Orthorhombic Sn5ZnSe5Te from first principles

This crystal was built from Cd5ZnSe5Te (Pmm2; itself made from CdSe by substitution) by replacing Cd by Sn.

Method
r2SCAN: meta-GGA DFT (VASP), gave the structure
PBEsol: plane-wave DFT (VASP), relaxed for itself
SevenNet-l3i5: machine-learned potential, relaxed for itself

Computing times, on virtual CPUs of a shared AMD EPYC server
Method | k-points | One run
r2SCAN (VASP) | 8×8×2 | 3.3 min on 12 CPUs
PBEsol (VASP) | 8×8×2 | 3.2 min on 4 CPUs
MGGAC (VASP) | 8×8×2 | 2.3 min on 12 CPUs
SevenNet-l3i5 | n/a | under 1 s on 1 CPU
One run is the wall time to compute the 12-atom cell from scratch, at fixed geometry with those k-points, plus any analysis of its bands, orbitals and charges, which differs between methods.

The cell's proportions changed by 96% as it relaxed. A machine-learned potential finds that this structure, once disturbed, distorts and gains at least 10 meV per atom. The density of states is a broadened average over interpolated bands, and can be 20% or more from the value at the Fermi level itself.

Properties
Property | Method and value
Formation energy (eV/atom) | r2SCAN gives −0.372, PBEsol gives −0.375, SevenNet-l3i5 gives −0.385
Volume per atom (Å³) | r2SCAN gives 27.83, PBEsol gives 26.20, SevenNet-l3i5 gives 28.24
Density of states within 0.4 eV of E_F (states/eV per atom) | r2SCAN gives 0.09, PBEsol gives 0.16

It has no band gap in r2SCAN.

Stability
At 0 K, SevenNet-l3i5 finds it unstable, with imaginary vibration at the zone centre (down to 83i cm⁻¹).

Structure
The crystal is orthorhombic (Pmm2). Its primitive cell in POSCAR format:
Sn5ZnSe5Te
1.0
5.9637 0 0
0 4.2049 0
0 0 13.3158
Zn Se Sn Te
1 5 5 1
Direct
0 0 0.3306
0.5 0 0.0516
0 0.5 0.2344
0 0.5 0.5516
0.5 0 0.7235
0 0.5 0.8892
0 0 0.0292
0.5 0.5 0.1994
0.5 0.5 0.5443
0 0 0.6932
0.5 0.5 0.869
0.5 0 0.3841